Relaxed structures: TlFeS2

In TlFeS2, a fraction x of the Tl atoms was replaced by Na. Every composition used one cell of 8 atoms with 2 of these sites, and the atoms and the lattice relaxed.

TlFeS2 (C2/m), not the ground state, relaxed in MS0 (VASP) (doubtful):
{"group": "C2/m", "cell": {"a": 11.788, "b": 5.057, "c": 6.956, "beta": 118.99}, "sites": [["Fe", "4g", 0, 0.2476, 0], ["S", "4i", 0.048, 0.5, 0.2734], ["S", "4i", 0.1591, 0, 0.0598], ["Tl", "4i", 0.1769, 0, 0.6437]]}

TlFeS2 (C2/m), not the ground state, relaxed in HSE06 (our DFT code) (doubtful):
{"group": "C2/m", "cell": {"a": 12.059, "b": 5.035, "c": 7.355, "beta": 119.63}, "sites": [["Fe", "4g", 0, 0.2424, 0], ["S", "4i", 0.0413, 0.5, 0.2551], ["S", "4i", 0.1574, 0, 0.0648], ["Tl", "4i", 0.1879, 0, 0.6591]]}

TlFeS2 (C2/m), not the ground state, relaxed in LDA (CP2K) (doubtful):
{"group": "C2/m", "cell": {"a": 11.067, "b": 4.972, "c": 6.503, "beta": 116.34}, "sites": [["Fe", "4g", 0, 0.2492, 0], ["S", "4i", 0.0328, 0.5, 0.2788], ["S", "4i", 0.1665, 0, 0.0737], ["Tl", "4i", 0.1766, 0, 0.6272]]}

NaTlFe2S4 (Cm), not the ground state, relaxed in PBEsol (our DFT code) (doubtful):
{"group": "Cm", "cell": {"a": 11.663, "b": 5.024, "c": 6.337, "beta": 120.71}, "sites": [["Fe", "4b", 0.0014, 0.2504, 0.9984], ["Na", "2a", 0.3163, 0.5, 0.3704], ["S", "2a", 0.046, 0.5, 0.296], ["S", "2a", 0.1649, 0, 0.0845], ["S", "2a", 0.3395, 0.5, 0.9263], ["S", "2a", 0.4512, 0, 0.6934], ["Tl", "2a", 0.1794, 0, 0.6326]]}

NaTlFe2S4 (Cm), not the ground state, relaxed in MS0 (VASP) (doubtful):
{"group": "Cm", "cell": {"a": 12.281, "b": 5.064, "c": 6.496, "beta": 121.53}, "sites": [["Fe", "4b", 0.0022, 0.2503, 0.9999], ["Na", "2a", 0.3102, 0.5, 0.3585], ["S", "2a", 0.0581, 0.5, 0.301], ["S", "2a", 0.1556, 0, 0.0656], ["S", "2a", 0.3495, 0.5, 0.9486], ["S", "2a", 0.4412, 0, 0.6938], ["Tl", "2a", 0.181, 0, 0.6327]]}

NaTlFe2S4 (Cm), not the ground state, relaxed in LDA (CP2K) (doubtful):
{"group": "Cm", "cell": {"a": 11.162, "b": 4.98, "c": 6.339, "beta": 120.42}, "sites": [["Fe", "4b", 0.4986, 0.2499, 0.0015], ["Na", "2a", 0.1776, 0, 0.6263], ["S", "2a", 0.0457, 0.5, 0.3031], ["S", "2a", 0.1672, 0, 0.0766], ["S", "2a", 0.3279, 0.5, 0.9116], ["S", "2a", 0.4576, 0, 0.7081], ["Tl", "2a", 0.3268, 0.5, 0.3711]]}

NaFeS2 (C2/m), not the ground state, relaxed in PBEsol (our DFT code) (doubtful):
{"group": "C2/m", "cell": {"a": 11.423, "b": 5.016, "c": 5.274, "beta": 103.95}, "sites": [["Fe", "4g", 0, 0.2541, 0], ["Na", "4i", 0.2193, 0, 0.7587], ["S", "4i", 0.065, 0.5, 0.7438], ["S", "4i", 0.1384, 0, 0.2192]]}

NaFeS2 (C2/m), not the ground state, relaxed in MS0 (VASP) (doubtful):
{"group": "C2/m", "cell": {"a": 12.067, "b": 4.948, "c": 5.116, "beta": 102.96}, "sites": [["Fe", "4g", 0, 0.2604, 0], ["Na", "4i", 0.223, 0, 0.7527], ["S", "4i", 0.0591, 0.5, 0.7135], ["S", "4i", 0.1378, 0, 0.2081]]}

NaFeS2 (C2/m), not the ground state, relaxed in HSE06 (our DFT code) (doubtful):
{"group": "C2/m", "cell": {"a": 11.965, "b": 4.906, "c": 5.112, "beta": 100.93}, "sites": [["Fe", "4g", 0, 0.2582, 0], ["Na", "4i", 0.2208, 0, 0.7505], ["S", "4i", 0.0541, 0.5, 0.7043], ["S", "4i", 0.1348, 0, 0.2128]]}

NaFeS2 (C2/m), not the ground state, relaxed in LDA (CP2K) (doubtful):
{"group": "C2/m", "cell": {"a": 11.128, "b": 4.974, "c": 5.117, "beta": 100.56}, "sites": [["Fe", "4g", 0, 0.2542, 0], ["Na", "4i", 0.2253, 0, 0.7507], ["S", "4i", 0.0669, 0.5, 0.7293], ["S", "4i", 0.1368, 0, 0.2169]]}
